Computed properties of In2GaAl2P5 (R3m)

The starting structure is that of AlP (F-43m), with 1/5 of the Al replaced by Ga and 2/5 of the Al replaced by In in one ordered arrangement.

How was it computed?
PBEsol: plane-wave DFT, gave the structure
HSE06: hybrid DFT, at the PBEsol geometry
PET-MAD-S 1.6: machine-learned potential, relaxed for itself

Computing times, on virtual CPUs of a shared Intel Xeon (Granite Rapids) server
Method | k-points | One run
PBEsol | 7×7×7 | 2.2 min on 1 CPU
r2SCAN+rVV10 | 7×7×7 | 1.7 min on 1 CPU
HSE06 | 4×4×4 | 8.4 min on 1 CPU
PET-MAD-S 1.6 | n/a | under 1 s on 1 CPU
One run is the wall time to compute the 10-atom cell from scratch, at fixed geometry with those k-points, plus any analysis of its bands, orbitals and charges, which differs between methods.

The formation energy's elemental references include orthorhombic P.

Where are the atoms?
Trigonal, R3m (No. 160, hexagonal axes), with a = 3.976 Å, c = 48.822 Å
Al 3a (0, 0, 0.0016), 3a (0, 0, 0.3986)
P 3a (0, 0, 0.3500), 3a (0, 0, 0.7469), 3a (0, 0, 0.1519), 3a (0, 0, 0.5483), 3a (0, 0, 0.9534)
Ga 3a (0, 0, 0.2000)
In 3a (0, 0, 0.7990), 3a (0, 0, 0.6004)

Al has 4 P at 2.35 to 2.41 Å; In has 4 P at 2.49 to 2.54 Å; Ga has 4 P at 2.35 to 2.41 Å.

What does the calculation predict?
Property | Method and value
Band gap (eV) | PBEsol gives 1.06, HSE06 gives 1.94
Formation energy (eV/atom) | PBEsol gives −0.368, PET-MAD-S 1.6 gives −0.517
Volume per atom (Å³) | PBEsol gives 22.29, PET-MAD-S 1.6 gives 22.49
Bulk modulus (GPa) | PET-MAD-S 1.6 gives 73
Harmonic-mean electron mass (m_e) | PBEsol gives 0.133
Harmonic-mean hole mass (m_e) | PBEsol gives 0.24

In PBEsol the gap is direct; the valence edge is mainly P p; the conduction edge is mainly Ga s and P s.

What is known of its stability?
At 0 K, PET-MAD-S 1.6 finds no imaginary vibration at the zone centre.